Magnetic moments of Mn6CoHgO12 (R-3)

The starting structure is that of Mn7CdO12 (R-3), with the Mn on one of its sites replaced by Co, and Cd replaced by Hg.

VASP relaxed the atoms and the lattice in PBE+U, with PBE PAW potentials (O, Mn_pv, Co, Hg), a 520 eV cutoff, Gaussian smearing of 0.05 eV, U = 3.9 eV on Mn d, U = 3.32 eV on Co d and 4×4×4 k-points along the computed cell's own vectors. r2SCAN was run once at that geometry, with no U, from the same starting spins. The spins are collinear and spin–orbit coupling is left out, so no moment has an orbital part. An atom's moment is the part within a sphere round it, so the atoms' moments needn't add up to the cell's. In a test, such moments on V to Ni lay typically 0.2 to 0.4 μB from measured ordered moments. In a test, a search of spin orders like the one below ended with antiparallel spins for three in four known antiferromagnets, and with parallel ones for seven in eight ferromagnets.

Computing times, on virtual CPUs of a shared server
Method | k-points | Work | Runs | Total CPU time
PBE+U (VASP) | 4×4×4 | 1 cell of 20 atoms, relaxed | 16 | 10 h
r2SCAN (VASP) | 4×4×4 | 1 cell of 20 atoms, fixed geometry | 1 | 43 min
A total includes any relaxation, mostly from another method's geometry, and further runs for band edges, spin states, other properties or references, whose cells and meshes can differ.

In a metal, r2SCAN tends to overstate moments. The PBE+U formation energy is against the pure elements, each relaxed by the same method but with no U on Mn or Co. It includes the fitted corrections of Wang et al. (2021) that the Materials Project uses: −0.687 eV for each O, −1.668 eV for each Mn and −1.638 eV for each Co. In a test on known compounds, such values lay typically 0.05 eV per atom from measured enthalpies, and over 0.18 in one case of ten. It doesn't show whether the crystal is stable against other compounds.

The crystal is trigonal (R-3). Its 20-atom cell in POSCAR format:
Mn6CoHgO12
1.0
5.3297 3.0771 2.125
-5.3297 3.0771 2.125
0 -6.1542 2.125
O Mn Co Hg
12 6 1 1
Direct
0.834 0.1303 0.3038
0.3038 0.834 0.1303
0.1303 0.3038 0.834
0.166 0.8697 0.6962
0.6962 0.166 0.8697
0.8697 0.6962 0.166
0.819 0.4796 0.6836
0.6836 0.819 0.4796
0.4796 0.6836 0.819
0.181 0.5204 0.3164
0.3164 0.181 0.5204
0.5204 0.3164 0.181
0 0.5 0.5
0.5 0 0.5
0.5 0.5 0
0.5 0 0
0 0.5 0
0 0 0.5
0.5 0.5 0.5
0 0 0

Spin moments in μB, in the same order of atoms:
PBE+U: −0.10 −0.10 −0.10 −0.10 −0.10 −0.10 −0.04 −0.04 −0.04 −0.04 −0.04 −0.04 3.95 3.95 3.95 3.56 3.56 3.56 2.64 0.05
r2SCAN: −0.01 −0.01 −0.01 −0.01 −0.01 −0.01 0.06 0.06 0.06 0.06 0.06 0.06 3.82 3.82 3.82 3.36 3.36 3.36 2.77 0.06

Property | Method and value
Net spin moment of the 20-atom cell | PBE+U gives 25.00 μB, r2SCAN gives 25.48 μB
Formation energy | PBE+U gives −1.707 eV/atom
Volume | PBE+U gives 10.46 Å³ per atom

In PBE+U the state given has parallel spins, and no gap or one of under 0.1 eV. Its spins started with sizes of 5 μB on Mn and 4 μB on Co. The crystal was first relaxed from a start with parallel spins, and two other patterns of signs were then tried at that geometry. The first state is the one given. The nearest other had antiparallel spins that don't cancel, with a net moment of 1.00 μB for this cell, and lay 51 meV per atom of Co or Mn above it. An order that wasn't tried may lie lower. The same was done from low starting moments on Co, which ended 23 meV per atom higher, with up to 0.2 μB on Co. The relaxation kept the symmetry of the atoms and their starting spins. Any distortions of under 0.02 Å were then averaged out.